Relaxed structures: TiIr3

In TiIr3, one Ti atom in 8 was replaced by Mn or Nb. All runs used one cell of 32 atoms, in which the atoms and the lattice relaxed.

TiIr3 (Pm-3m), relaxed in PBEsol (our DFT code):
{"group": "Pm-3m", "cell": {"a": 3.833}, "sites": [["Ir", "3c", 0, 0.5, 0.5], ["Ti", "1a", 0, 0, 0]]}

TiIr3 (Pm-3m), relaxed in rMS-RPBEl (VASP):
{"group": "Pm-3m", "cell": {"a": 3.839}, "sites": [["Ir", "3c", 0, 0.5, 0.5], ["Ti", "1a", 0, 0, 0]]}

TiIr3 (Pm-3m), relaxed in HSEsol (our DFT code):
{"group": "Pm-3m", "cell": {"a": 3.811}, "sites": [["Ir", "3c", 0, 0.5, 0.5], ["Ti", "1a", 0, 0, 0]]}

Mn substituting for Ti in TiIr3 (Pm-3m), 1 in 8, spin-polarized, relaxed in PBEsol (our DFT code):
{"group": "Pm-3m", "cell": {"a": 7.652}, "sites": [["Ir", "12i", 0, 0.2467, 0.2467], ["Ir", "12j", 0.2499, 0.2499, 0.5], ["Mn", "1a", 0, 0, 0], ["Ti", "1b", 0.5, 0.5, 0.5], ["Ti", "3c", 0, 0.5, 0.5], ["Ti", "3d", 0, 0, 0.5]]}

Mn substituting for Ti in TiIr3 (Pm-3m), 1 in 8, spin-polarized, relaxed in r2SCAN (VASP) (doubtful):
{"group": "Pm-3m", "cell": {"a": 7.71}, "sites": [["Ir", "12i", 0, 0.249, 0.249], ["Ir", "12j", 0.2502, 0.2502, 0.5], ["Mn", "1a", 0, 0, 0], ["Ti", "1b", 0.5, 0.5, 0.5], ["Ti", "3c", 0, 0.5, 0.5], ["Ti", "3d", 0, 0, 0.5]]}

Mn substituting for Ti in TiIr3 (Pm-3m), 1 in 8, spin-polarized, relaxed in rMS-RPBEl (VASP) (doubtful):
{"group": "Pm-3m", "cell": {"a": 7.666}, "sites": [["Ir", "12i", 0, 0.248, 0.248], ["Ir", "12j", 0.2501, 0.2501, 0.5], ["Mn", "1a", 0, 0, 0], ["Ti", "1b", 0.5, 0.5, 0.5], ["Ti", "3c", 0, 0.5, 0.5], ["Ti", "3d", 0, 0, 0.5]]}

Mn substituting for Ti in TiIr3 (Pm-3m), 1 in 8, spin-polarized, relaxed in HSE06 (our DFT code) (doubtful):
{"group": "Pm-3m", "cell": {"a": 7.669}, "sites": [["Ir", "12i", 0, 0.2505, 0.2505], ["Ir", "12j", 0.2505, 0.2505, 0.5], ["Mn", "1a", 0, 0, 0], ["Ti", "1b", 0.5, 0.5, 0.5], ["Ti", "3c", 0, 0.5, 0.5], ["Ti", "3d", 0, 0, 0.5]]}

Mn substituting for Ti in TiIr3 (Pm-3m), 1 in 8, spin-polarized, relaxed in HSEsol (our DFT code) (doubtful):
{"group": "Pm-3m", "cell": {"a": 7.62}, "sites": [["Ir", "12i", 0, 0.2502, 0.2502], ["Ir", "12j", 0.2505, 0.2505, 0.5], ["Mn", "1a", 0, 0, 0], ["Ti", "1b", 0.5, 0.5, 0.5], ["Ti", "3c", 0, 0.5, 0.5], ["Ti", "3d", 0, 0, 0.5]]}

Nb substituting for Ti in TiIr3 (Pm-3m), 1 in 8, relaxed in PBEsol (our DFT code):
{"group": "Pm-3m", "cell": {"a": 7.679}, "sites": [["Ir", "12i", 0, 0.251, 0.251], ["Ir", "12j", 0.25, 0.25, 0.5], ["Nb", "1a", 0, 0, 0], ["Ti", "1b", 0.5, 0.5, 0.5], ["Ti", "3c", 0, 0.5, 0.5], ["Ti", "3d", 0, 0, 0.5]]}

Nb substituting for Ti in TiIr3 (Pm-3m), 1 in 8, relaxed in r2SCAN (VASP):
{"group": "Pm-3m", "cell": {"a": 7.728}, "sites": [["Ir", "12i", 0, 0.2509, 0.2509], ["Ir", "12j", 0.25, 0.25, 0.5], ["Nb", "1a", 0, 0, 0], ["Ti", "1b", 0.5, 0.5, 0.5], ["Ti", "3c", 0, 0.5, 0.5], ["Ti", "3d", 0, 0, 0.5]]}

Nb substituting for Ti in TiIr3 (Pm-3m), 1 in 8, relaxed in rMS-RPBEl (VASP):
{"group": "Pm-3m", "cell": {"a": 7.689}, "sites": [["Ir", "12i", 0, 0.2508, 0.2508], ["Ir", "12j", 0.25, 0.25, 0.5], ["Nb", "1a", 0, 0, 0], ["Ti", "1b", 0.5, 0.5, 0.5], ["Ti", "3c", 0, 0.5, 0.5], ["Ti", "3d", 0, 0, 0.5]]}

Nb substituting for Ti in TiIr3 (Pm-3m), 1 in 8, relaxed in HSE06 (our DFT code):
{"group": "Pm-3m", "cell": {"a": 7.681}, "sites": [["Ir", "12i", 0, 0.2508, 0.2508], ["Ir", "12j", 0.25, 0.25, 0.5], ["Nb", "1a", 0, 0, 0], ["Ti", "1b", 0.5, 0.5, 0.5], ["Ti", "3c", 0, 0.5, 0.5], ["Ti", "3d", 0, 0, 0.5]]}

Nb substituting for Ti in TiIr3 (Pm-3m), 1 in 8, relaxed in HSEsol (our DFT code):
{"group": "Pm-3m", "cell": {"a": 7.634}, "sites": [["Ir", "12i", 0, 0.2509, 0.2509], ["Ir", "12j", 0.25, 0.25, 0.5], ["Nb", "1a", 0, 0, 0], ["Ti", "1b", 0.5, 0.5, 0.5], ["Ti", "3c", 0, 0.5, 0.5], ["Ti", "3d", 0, 0, 0.5]]}
